Computed properties of PN9 (R-3)

This crystal was derived from SbN9 (R-3) by replacing Sb by P.

Method
We optimised the atoms and lattice with plane-wave HSE06+D3 in VASP, keeping the symmetry. For comparison we relaxed it with r2SCAN+D3(BJ) (VASP).

Computing times, on virtual CPUs of a shared Intel Xeon server
Method | k-points | One run
HSE06+D3 (VASP) | 2×2×2 | 4.4 min on 4 CPUs
r2SCAN+D3(BJ) (VASP) | 4×4×4 | 3.4 min on 2 CPUs
r2SCAN+rVV10 (VASP) | 4×4×4 | 7.7 min on 2 CPUs
MVS (VASP) | 4×4×4 | 4 min on 2 CPUs
DSH (VASP) | 2×2×2 | 3.2 min on 4 CPUs
HSE06+BSE (VASP) | 4×4×4 | 20 min on 16 CPUs
One run is the wall time to compute the 20-atom cell from scratch, at fixed geometry with those k-points, plus any analysis of its bands, orbitals and charges, which differs between methods. One run of DSH (VASP) leaves out the run for its permittivity. Semilocal runs correct the energies, forces and stresses of HSE06+D3 (VASP) for a coarse k-mesh, and a single run's time leaves them out. The time of a method with +BSE in its name includes its semilocal bands and screening, but not the run whose gap it borrows.

The formation energy's elemental references include orthorhombic P. HSE06+D3 (VASP): In tests on layered crystals, this functional mostly had a layer's own lattice within 1%, but put the layers 2 to 3% too far apart. The HSE06+D3 k-mesh is coarse, which can put its gap about 0.05 eV off.

Structure
The crystal is trigonal (R-3). Its primitive cell in extended XYZ format, in Å:
20
Lattice="3.7909 2.1887 6.4538 -3.7909 2.1887 6.4538 0 -4.3774 6.4538" pbc="T T T"
N -2.268 -1.977 10.416
N 2.268 1.977 8.945
N -0.578 2.952 10.416
N 0.578 -2.952 8.945
N 2.846 -0.975 10.416
N -2.846 0.975 8.945
N 0.094 2.364 11.251
N -0.094 -2.364 8.111
N 2 -1.263 11.251
N -2 1.263 8.111
N -2.094 -1.1 11.251
N 2.094 1.1 8.111
N 1.863 0.296 7.352
N -1.863 -0.296 12.009
N -0.676 -1.761 7.352
N 0.676 1.761 12.009
N -1.188 1.466 7.352
N 1.188 -1.466 12.009
P 0 0 16.068
P 0 0 3.294

Properties
Method | Band gap (eV) | Formation energy (eV/atom) | Volume per atom (Å³) | Harmonic-mean electron mass (m_e)
HSE06+D3 | 4.37 | n/a | 16.06 | 1.700
r2SCAN+D3(BJ) | 3.34 | 0.575 | 14.76 | 1.960

In HSE06+D3 the gap is direct; the valence edge is mainly N p; the conduction edge is mainly N p. The hybrid DSH in the program VASP disagrees on the band gap, giving 6.37 eV. The machine-learned potential MACE-MPA-0+D3(BJ) has no result, as it relaxes the parent to another structure. Excitons were added by the Bethe-Salpeter equation (HSE06+BSE, in VASP), on r2SCAN bands moved rigidly to the gap of HSE06+D3. In tests, such excitons' binding energies lay 10 to 90% above those of published calculations. The ions are held still. In a polar crystal their screening weakens the real binding, at times severalfold if it is well under 1 eV. HSE06's gap is often 1 to 3 eV too narrow in a wide-gap crystal, and about 1 eV in a thin film, which puts the excitons too low by as much, and an index up to 15% too high. In HSE06+BSE, the lowest direct exciton's binding energy is 2.46 eV and the lowest bright exciton's energy is 3.34 eV. The binding energy counts from the smallest direct gap, and that exciton is dark or weak.

Stability
In r2SCAN+D3(BJ) it is unstable against its elements.